Relaxed structures: LaFeGe3

In LaFeGe3, every Fe atom was replaced by Rh or Ir. Each began in the structure of LaFeGe3, and the atoms and the lattice relaxed within its symmetry.

LaFeGe3 (I4mm), relaxed in LDA (GPAW):
{"group": "I4mm", "cell": {"a": 4.269, "c": 9.801}, "sites": [["Fe", "2a", 0, 0, 0.7685], ["Ge", "2a", 0, 0, 0.9963], ["Ge", "4b", 0, 0.5, 0.1785], ["La", "2a", 0, 0, 0.4345]]}

LaFeGe3 (I4mm), relaxed in rSCAN (VASP):
{"group": "I4mm", "cell": {"a": 4.335, "c": 9.964}, "sites": [["Fe", "2a", 0, 0, 0.768], ["Ge", "2a", 0, 0, 0.9942], ["Ge", "4b", 0, 0.5, 0.1789], ["La", "2a", 0, 0, 0.4361]]}

LaFeGe3 (I4mm), relaxed in rev-vdW-DF2 (CP2K):
{"group": "I4mm", "cell": {"a": 4.394, "c": 10.099}, "sites": [["Fe", "2a", 0, 0, 0.767], ["Ge", "2a", 0, 0, 0.9923], ["Ge", "4b", 0, 0.5, 0.1805], ["La", "2a", 0, 0, 0.4359]]}

LaRhGe3 (I4mm), relaxed in LDA (GPAW):
{"group": "I4mm", "cell": {"a": 4.367, "c": 9.947}, "sites": [["Ge", "2a", 0, 0, 0.0113], ["Ge", "4b", 0, 0.5, 0.1697], ["La", "2a", 0, 0, 0.4325], ["Rh", "2a", 0, 0, 0.773]]}

LaIrGe3 (I4mm), relaxed in PBEsol (VASP):
{"group": "I4mm", "cell": {"a": 4.412, "c": 10.051}, "sites": [["Ge", "2a", 0, 0, 0.0119], ["Ge", "4b", 0, 0.5, 0.1687], ["Ir", "2a", 0, 0, 0.7739], ["La", "2a", 0, 0, 0.4329]]}

LaIrGe3 (I4mm), relaxed in rSCAN (VASP):
{"group": "I4mm", "cell": {"a": 4.448, "c": 10.105}, "sites": [["Ge", "2a", 0, 0, 0.011], ["Ge", "4b", 0, 0.5, 0.1693], ["Ir", "2a", 0, 0, 0.773], ["La", "2a", 0, 0, 0.4337]]}

LaIrGe3 (I4mm), relaxed in rev-vdW-DF2 (CP2K):
{"group": "I4mm", "cell": {"a": 4.504, "c": 10.207}, "sites": [["Ge", "2a", 0, 0, 0.0095], ["Ge", "4b", 0, 0.5, 0.1704], ["Ir", "2a", 0, 0, 0.7727], ["La", "2a", 0, 0, 0.4332]]}

LaIrGe3 (I4mm), held on the lattice of LaFeGe3, relaxed in PBEsol (VASP):
{"group": "I4mm", "cell": {"a": 4.303, "c": 9.876}, "sites": [["Ge", "2a", 0, 0, 0.0148], ["Ge", "4b", 0, 0.5, 0.1672], ["Ir", "2a", 0, 0, 0.7764], ["La", "2a", 0, 0, 0.4306]]}

LaIrGe3 (I4mm), held on the lattice of LaFeGe3, relaxed in LDA (GPAW):
{"group": "I4mm", "cell": {"a": 4.269, "c": 9.801}, "sites": [["Ge", "2a", 0, 0, 0.0147], ["Ge", "4b", 0, 0.5, 0.1672], ["Ir", "2a", 0, 0, 0.7763], ["La", "2a", 0, 0, 0.4308]]}
